Relaxed structures: Ti5Au2Al

Films of Ti5Au2Al with (100) faces were cut to different thicknesses. Each has the bulk's composition, and bare surfaces. Indices refer to the conventional cell of the ordered crystal (I4/mmm). The in-plane lattice was held at the bulk's, and all atoms relaxed.

Ti5Au2Al (I4/mmm), relaxed in PBEsol:
{"group": "I4/mmm", "cell": {"a": 4.015, "c": 16.114}, "sites": [["Al", "2b", 0, 0, 0.5], ["Au", "4e", 0, 0, 0.2578], ["Ti", "2a", 0, 0, 0], ["Ti", "8g", 0, 0.5, 0.1236]]}

The (100) surface of Ti5Au2Al (I4/mmm), 4.0 Å film, relaxed in r2SCAN:
16
Lattice="16.2921 0 0 0 4.046 0 0 0 15.0047" pbc="T T F"
Ti 1.921 0 6.572
Ti 6.022 0 6.553
Ti 10.271 0 6.553
Ti 14.371 0 6.572
Au 4.111 2.023 6.556
Ti 8.146 2.023 6.554
Au 12.181 2.023 6.556
Al 0 2.023 6.705
Al 8.146 0 8.3
Au 4.035 0 8.449
Au 12.257 0 8.449
Ti 6.225 2.023 8.432
Ti 10.067 2.023 8.432
Ti 0 0 8.451
Ti 2.124 2.023 8.452
Ti 14.168 2.023 8.452

The (100) surface of Ti5Au2Al (I4/mmm), 4.0 Å film, relaxed in PBEsol:
16
Lattice="16.1155 0 0 0 4.0142 0 0 0 15.0047" pbc="T T F"
Ti 1.92 0 6.565
Ti 5.976 0 6.559
Ti 10.139 0 6.559
Ti 14.195 0 6.565
Au 4.065 2.007 6.566
Ti 8.058 2.007 6.593
Au 12.05 2.007 6.566
Al 0 2.007 6.671
Al 8.058 0 8.334
Ti 0 0 8.412
Au 3.993 0 8.439
Au 12.123 0 8.439
Ti 2.081 2.007 8.446
Ti 6.137 2.007 8.44
Ti 9.978 2.007 8.44
Ti 14.034 2.007 8.446

The (100) surface of Ti5Au2Al (I4/mmm), 6.0 Å film, relaxed in r2SCAN:
24
Lattice="16.2921 0 0 0 4.046 0 0 0 17.0095" pbc="T T F"
Ti 6.133 0 6.508
Ti 10.159 0 6.508
Au 4.132 2.023 6.502
Au 12.16 2.023 6.502
Ti 2.152 0 6.612
Ti 14.14 0 6.612
Al 0 2.023 6.618
Ti 8.146 2.023 6.663
Ti 0 0 8.505
Au 4.208 0 8.505
Al 8.146 0 8.505
Au 12.084 0 8.505
Ti 2.001 2.023 8.505
Ti 6.193 2.023 8.505
Ti 10.099 2.023 8.505
Ti 14.291 2.023 8.505
Ti 8.146 2.023 10.346
Ti 2.152 0 10.398
Ti 14.14 0 10.398
Al 0 2.023 10.391
Ti 6.133 0 10.502
Ti 10.159 0 10.502
Au 4.132 2.023 10.508
Au 12.16 2.023 10.508

The (100) surface of Ti5Au2Al (I4/mmm), 6.0 Å film, relaxed in PBEsol:
24
Lattice="16.1155 0 0 0 4.0142 0 0 0 17.0095" pbc="T T F"
Ti 6.082 0 6.505
Ti 10.033 0 6.505
Au 4.097 2.007 6.527
Au 12.019 2.007 6.527
Ti 2.121 0 6.63
Ti 13.995 0 6.63
Al 0 2.007 6.621
Ti 8.058 2.007 6.671
Ti 0 0 8.505
Au 4.172 0 8.505
Al 8.058 0 8.505
Au 11.944 0 8.505
Ti 2 2.007 8.505
Ti 6.128 2.007 8.505
Ti 9.988 2.007 8.505
Ti 14.116 2.007 8.505
Ti 8.058 2.007 10.338
Ti 2.121 0 10.38
Ti 13.995 0 10.38
Al 0 2.007 10.388
Ti 6.082 0 10.505
Ti 10.033 0 10.505
Au 4.097 2.007 10.483
Au 12.019 2.007 10.483

The (100) surface of Ti5Au2Al (I4/mmm), 8.0 Å film, relaxed in r2SCAN:
32
Lattice="16.2921 0 0 0 4.046 0 0 0 19.0142" pbc="T T F"
Ti 2.18 0 6.486
Ti 14.112 0 6.486
Al 0 2.023 6.525
Au 4.146 2.023 6.506
Au 12.146 2.023 6.506
Ti 6.129 0 6.579
Ti 10.163 0 6.579
Ti 8.146 2.023 6.739
Ti 0 0 8.395
Ti 2.015 2.023 8.386
Ti 14.277 2.023 8.386
Au 4.187 0 8.511
Au 12.105 0 8.511
Al 8.146 0 8.581
Ti 6.168 2.023 8.584
Ti 10.124 2.023 8.584
Ti 1.978 0 10.43
Ti 14.314 0 10.43
Al 0 2.023 10.434
Au 3.959 2.023 10.503
Au 12.333 2.023 10.503
Ti 6.131 0 10.628
Ti 10.161 0 10.628
Ti 8.146 2.023 10.619
Ti 0 0 12.275
Ti 2.017 2.023 12.436
Ti 14.275 2.023 12.436
Au 4 0 12.508
Al 8.146 0 12.489
Au 12.292 0 12.508
Ti 5.966 2.023 12.528
Ti 10.326 2.023 12.528

The (100) surface of Ti5Au2Al (I4/mmm), 8.0 Å film, relaxed in PBEsol:
32
Lattice="16.1155 0 0 0 4.0142 0 0 0 19.0142" pbc="T T F"
Ti 2.127 0 6.505
Ti 13.989 0 6.505
Al 0 2.007 6.532
Au 4.1 2.007 6.541
Au 12.016 2.007 6.541
Ti 6.07 0 6.587
Ti 10.046 0 6.587
Ti 8.058 2.007 6.75
Ti 0 0 8.404
Ti 1.998 2.007 8.403
Ti 14.117 2.007 8.403
Au 4.115 0 8.52
Au 12.001 0 8.52
Al 8.058 0 8.577
Ti 6.1 2.007 8.575
Ti 10.016 2.007 8.575
Ti 1.958 0 10.44
Ti 14.158 0 10.44
Al 0 2.007 10.437
Au 3.943 2.007 10.494
Au 12.173 2.007 10.494
Ti 6.06 0 10.612
Ti 10.056 0 10.612
Ti 8.058 2.007 10.61
Ti 0 0 12.264
Ti 1.988 2.007 12.428
Ti 14.127 2.007 12.428
Au 3.958 0 12.474
Al 8.058 0 12.483
Au 12.158 0 12.474
Ti 5.931 2.007 12.509
Ti 10.185 2.007 12.509

The (100) surface of Ti5Au2Al (I4/mmm), 10.0 Å film, relaxed in r2SCAN:
40
Lattice="16.2921 0 0 0 4.046 0 0 0 21.019" pbc="T T F"
Ti 2.098 0 6.544
Ti 6.094 0 6.523
Ti 10.198 0 6.523
Ti 14.194 0 6.544
Au 4.076 2.023 6.503
Au 12.216 2.023 6.503
Al 0 2.023 6.599
Ti 8.146 2.023 6.619
Ti 0 0 8.505
Au 4.178 0 8.491
Al 8.146 0 8.473
Au 12.114 0 8.491
Ti 2.027 2.023 8.46
Ti 6.199 2.023 8.482
Ti 10.094 2.023 8.482
Ti 14.265 2.023 8.46
Ti 2.053 0 10.509
Ti 6.143 0 10.509
Ti 10.149 0 10.509
Ti 14.239 0 10.509
Al 0 2.023 10.509
Au 4.022 2.023 10.509
Ti 8.146 2.023 10.509
Au 12.27 2.023 10.509
Ti 0 0 12.514
Au 4.178 0 12.528
Al 8.146 0 12.546
Au 12.114 0 12.528
Ti 6.199 2.023 12.537
Ti 10.094 2.023 12.537
Ti 2.027 2.023 12.559
Ti 14.265 2.023 12.559
Al 0 2.023 14.42
Ti 8.146 2.023 14.4
Ti 2.098 0 14.475
Ti 6.094 0 14.496
Ti 10.198 0 14.496
Ti 14.194 0 14.475
Au 4.076 2.023 14.516
Au 12.216 2.023 14.516

The (100) surface of Ti5Au2Al (I4/mmm), 10.0 Å film, relaxed in PBEsol:
40
Lattice="16.1155 0 0 0 4.0142 0 0 0 21.019" pbc="T T F"
Ti 6.034 0 6.538
Ti 10.082 0 6.538
Au 4.041 2.007 6.545
Au 12.075 2.007 6.545
Ti 2.061 0 6.578
Ti 14.054 0 6.578
Al 0 2.007 6.617
Ti 8.058 2.007 6.631
Ti 0 0 8.517
Au 4.119 0 8.515
Al 8.058 0 8.478
Au 11.996 0 8.515
Ti 2.014 2.007 8.486
Ti 6.134 2.007 8.481
Ti 9.981 2.007 8.481
Ti 14.101 2.007 8.486
Ti 2.034 0 10.509
Ti 6.086 0 10.509
Ti 10.029 0 10.509
Ti 14.082 0 10.509
Al 0 2.007 10.509
Au 4.021 2.007 10.509
Ti 8.058 2.007 10.509
Au 12.095 2.007 10.509
Ti 0 0 12.502
Au 4.119 0 12.504
Al 8.058 0 12.541
Au 11.996 0 12.504
Ti 2.014 2.007 12.533
Ti 6.134 2.007 12.538
Ti 9.981 2.007 12.538
Ti 14.101 2.007 12.533
Ti 2.061 0 14.441
Ti 14.054 0 14.441
Al 0 2.007 14.402
Ti 8.058 2.007 14.388
Ti 6.034 0 14.481
Ti 10.082 0 14.481
Au 4.041 2.007 14.474
Au 12.075 2.007 14.474
